Crystal record: Ba4FeCuO4F4 (Cmmm)

Ba4FeCuO4F4 was modelled from Ba2CuO2F2 (I4/mmm) by replacing 50% of the Cu by Fe in an ordered pattern.

How was it computed?
We optimised the atoms and lattice with plane-wave r2SCAN in VASP, keeping the symmetry. For comparison we relaxed it with PBEsol (VASP) and the machine-learned potential SevenNet-l3i5.

Computing times, on virtual CPUs of a shared AMD EPYC server
Method | k-points | One run
r2SCAN (VASP) | 6×6×6 | not given
r2SCAN (GPAW) | 6×6×6 | 33 min on 8 CPUs
PBEsol (VASP) | 6×6×6 | not given
HSE06 (VASP) | 3×4×4 | not given
SevenNet-l3i5 | n/a | under 1 s on 1 CPU
One run is the wall time to compute the 14-atom cell from scratch, at fixed geometry with those k-points, plus any analysis of its bands, orbitals and charges, which differs between methods.

r2SCAN tends to overstate a metal's moments. r2SCAN often misses the gap of magnetic compounds like this one. The spins were started parallel, and another order may lie lower.

Where are the atoms?
data_Ba4FeCuO4F4
_symmetry_space_group_name_H-M 'Cmmm'
_symmetry_Int_Tables_number 65
_cell_length_a 5.564
_cell_length_b 14.742
_cell_length_c 5.557
_cell_angle_alpha 90
_cell_angle_beta 90
_cell_angle_gamma 90
loop_
_atom_site_label
_atom_site_fract_x
_atom_site_fract_y
_atom_site_fract_z
O1 0.2422 0 0.2435
F1 0 0.1918 0
F2 0 0.3157 0.5
Fe1 0 0 0
Cu1 0 0.5 0.5
Ba1 0 0.3716 0
Ba2 0 0.1292 0.5

What does the calculation predict?
Formation energy (eV/atom): r2SCAN gives −2.960, PBEsol gives −2.721
Spin moment per atom (μB): r2SCAN gives 0.21, PBEsol gives 0.21
Volume per atom (Å³): r2SCAN gives 16.28, PBEsol gives 15.85, SevenNet-l3i5 gives 16.86
Bulk modulus (GPa): SevenNet-l3i5 gives 74

It has no band gap in r2SCAN, and the states at the Fermi level are mainly Cu d and Fe d. PBEsol+DMFT in the program w2dynamics has no result, as it moved more charge than its fixed density allows.

What is known of its stability?
At 0 K, SevenNet-l3i5 finds no imaginary vibration in a supercell of 56 atoms. Its r2SCAN energy of mixing from Ba2CuO2F2 and Ba2FeO2F2 in the I4/mmm structure is −40 meV/atom.